Relaxed structures: ZrTi4Nb3N8

A uniaxial stress strained ZrTi4Nb3N8 along [0001]. Positive strain is tensile. The atoms and the rest of the lattice relaxed, so that the only stress is the imposed one.

ZrTi4Nb3N8 (R3m), +1% uniaxial strain along [0001], relaxed in LDA:
{"group": "R3m", "cell": {"a": 3.014, "c": 60.335}, "sites": [["N", "3a", 0, 0, 0.0642], ["N", "3a", 0, 0, 0.1861], ["N", "3a", 0, 0, 0.3123], ["N", "3a", 0, 0, 0.441], ["N", "3a", 0, 0, 0.5631], ["N", "3a", 0, 0, 0.6847], ["N", "3a", 0, 0, 0.8135], ["N", "3a", 0, 0, 0.9352], ["Nb", "3a", 0, 0, 0.6238], ["Nb", "3a", 0, 0, 0.7525], ["Nb", "3a", 0, 0, 0.8746], ["Ti", "3a", 0, 0, 0.1267], ["Ti", "3a", 0, 0, 0.2493], ["Ti", "3a", 0, 0, 0.5], ["Ti", "3a", 0, 0, 0.9987], ["Zr", "3a", 0, 0, 0.3744]]}

ZrTi4Nb3N8 (R3m), +1% uniaxial strain along [0001], relaxed in r2SCAN:
{"group": "R3m", "cell": {"a": 3.054, "c": 61.234}, "sites": [["N", "3a", 0, 0, 0.0641], ["N", "3a", 0, 0, 0.1859], ["N", "3a", 0, 0, 0.3124], ["N", "3a", 0, 0, 0.441], ["N", "3a", 0, 0, 0.5632], ["N", "3a", 0, 0, 0.6848], ["N", "3a", 0, 0, 0.8134], ["N", "3a", 0, 0, 0.9352], ["Nb", "3a", 0, 0, 0.6238], ["Nb", "3a", 0, 0, 0.7524], ["Nb", "3a", 0, 0, 0.8745], ["Ti", "3a", 0, 0, 0.1265], ["Ti", "3a", 0, 0, 0.2494], ["Ti", "3a", 0, 0, 0.5002], ["Ti", "3a", 0, 0, 0.9987], ["Zr", "3a", 0, 0, 0.3745]]}

ZrTi4Nb3N8 (R3m), +2% uniaxial strain along [0001], relaxed in LDA:
{"group": "R3m", "cell": {"a": 3.005, "c": 60.933}, "sites": [["N", "3a", 0, 0, 0.0648], ["N", "3a", 0, 0, 0.1865], ["N", "3a", 0, 0, 0.3154], ["N", "3a", 0, 0, 0.4368], ["N", "3a", 0, 0, 0.559], ["N", "3a", 0, 0, 0.6877], ["N", "3a", 0, 0, 0.8139], ["N", "3a", 0, 0, 0.9358], ["Nb", "3a", 0, 0, 0.1254], ["Nb", "3a", 0, 0, 0.2475], ["Nb", "3a", 0, 0, 0.3762], ["Ti", "3a", 0, 0, 0.0012], ["Ti", "3a", 0, 0, 0.5], ["Ti", "3a", 0, 0, 0.7507], ["Ti", "3a", 0, 0, 0.8732], ["Zr", "3a", 0, 0, 0.6256]]}

ZrTi4Nb3N8 (R3m), +2% uniaxial strain along [0001], relaxed in r2SCAN:
{"group": "R3m", "cell": {"a": 3.044, "c": 61.84}, "sites": [["N", "3a", 0, 0, 0.0641], ["N", "3a", 0, 0, 0.1859], ["N", "3a", 0, 0, 0.3125], ["N", "3a", 0, 0, 0.4411], ["N", "3a", 0, 0, 0.5633], ["N", "3a", 0, 0, 0.6847], ["N", "3a", 0, 0, 0.8134], ["N", "3a", 0, 0, 0.9351], ["Nb", "3a", 0, 0, 0.6238], ["Nb", "3a", 0, 0, 0.7524], ["Nb", "3a", 0, 0, 0.8746], ["Ti", "3a", 0, 0, 0.1265], ["Ti", "3a", 0, 0, 0.2493], ["Ti", "3a", 0, 0, 0.5001], ["Ti", "3a", 0, 0, 0.9989], ["Zr", "3a", 0, 0, 0.3744]]}

ZrTi4Nb3N8 (R3m), +3% uniaxial strain along [0001], relaxed in LDA:
{"group": "R3m", "cell": {"a": 2.995, "c": 61.53}, "sites": [["N", "3a", 0, 0, 0.0642], ["N", "3a", 0, 0, 0.186], ["N", "3a", 0, 0, 0.3123], ["N", "3a", 0, 0, 0.4411], ["N", "3a", 0, 0, 0.5632], ["N", "3a", 0, 0, 0.6845], ["N", "3a", 0, 0, 0.8135], ["N", "3a", 0, 0, 0.9351], ["Nb", "3a", 0, 0, 0.6237], ["Nb", "3a", 0, 0, 0.7525], ["Nb", "3a", 0, 0, 0.8746], ["Ti", "3a", 0, 0, 0.1268], ["Ti", "3a", 0, 0, 0.2493], ["Ti", "3a", 0, 0, 0.4999], ["Ti", "3a", 0, 0, 0.9989], ["Zr", "3a", 0, 0, 0.3743]]}

ZrTi4Nb3N8 (R3m), +3% uniaxial strain along [0001], relaxed in r2SCAN:
{"group": "R3m", "cell": {"a": 3.035, "c": 62.446}, "sites": [["N", "3a", 0, 0, 0.065], ["N", "3a", 0, 0, 0.1866], ["N", "3a", 0, 0, 0.3154], ["N", "3a", 0, 0, 0.4366], ["N", "3a", 0, 0, 0.5589], ["N", "3a", 0, 0, 0.6875], ["N", "3a", 0, 0, 0.8141], ["N", "3a", 0, 0, 0.9359], ["Nb", "3a", 0, 0, 0.1254], ["Nb", "3a", 0, 0, 0.2476], ["Nb", "3a", 0, 0, 0.3762], ["Ti", "3a", 0, 0, 0.001], ["Ti", "3a", 0, 0, 0.5], ["Ti", "3a", 0, 0, 0.7507], ["Ti", "3a", 0, 0, 0.8734], ["Zr", "3a", 0, 0, 0.6257]]}

ZrTi4Nb3N8 (R3m), +3% uniaxial strain along [0001], other dimensions held, relaxed in LDA:
{"group": "R3m", "cell": {"a": 3.024, "c": 61.53}, "sites": [["N", "3a", 0, 0, 0.0648], ["N", "3a", 0, 0, 0.1865], ["N", "3a", 0, 0, 0.3154], ["N", "3a", 0, 0, 0.4369], ["N", "3a", 0, 0, 0.559], ["N", "3a", 0, 0, 0.6877], ["N", "3a", 0, 0, 0.8139], ["N", "3a", 0, 0, 0.9358], ["Nb", "3a", 0, 0, 0.1254], ["Nb", "3a", 0, 0, 0.2476], ["Nb", "3a", 0, 0, 0.3762], ["Ti", "3a", 0, 0, 0.0012], ["Ti", "3a", 0, 0, 0.5], ["Ti", "3a", 0, 0, 0.7507], ["Ti", "3a", 0, 0, 0.8733], ["Zr", "3a", 0, 0, 0.6256]]}

ZrTi4Nb3N8 (R3m), +3% uniaxial strain along [0001], other dimensions held, relaxed in r2SCAN:
{"group": "R3m", "cell": {"a": 3.063, "c": 62.446}, "sites": [["N", "3a", 0, 0, 0.0649], ["N", "3a", 0, 0, 0.1866], ["N", "3a", 0, 0, 0.3152], ["N", "3a", 0, 0, 0.4367], ["N", "3a", 0, 0, 0.559], ["N", "3a", 0, 0, 0.6876], ["N", "3a", 0, 0, 0.8141], ["N", "3a", 0, 0, 0.936], ["Nb", "3a", 0, 0, 0.1254], ["Nb", "3a", 0, 0, 0.2477], ["Nb", "3a", 0, 0, 0.3762], ["Ti", "3a", 0, 0, 0.0011], ["Ti", "3a", 0, 0, 0.4999], ["Ti", "3a", 0, 0, 0.7506], ["Ti", "3a", 0, 0, 0.8735], ["Zr", "3a", 0, 0, 0.6256]]}
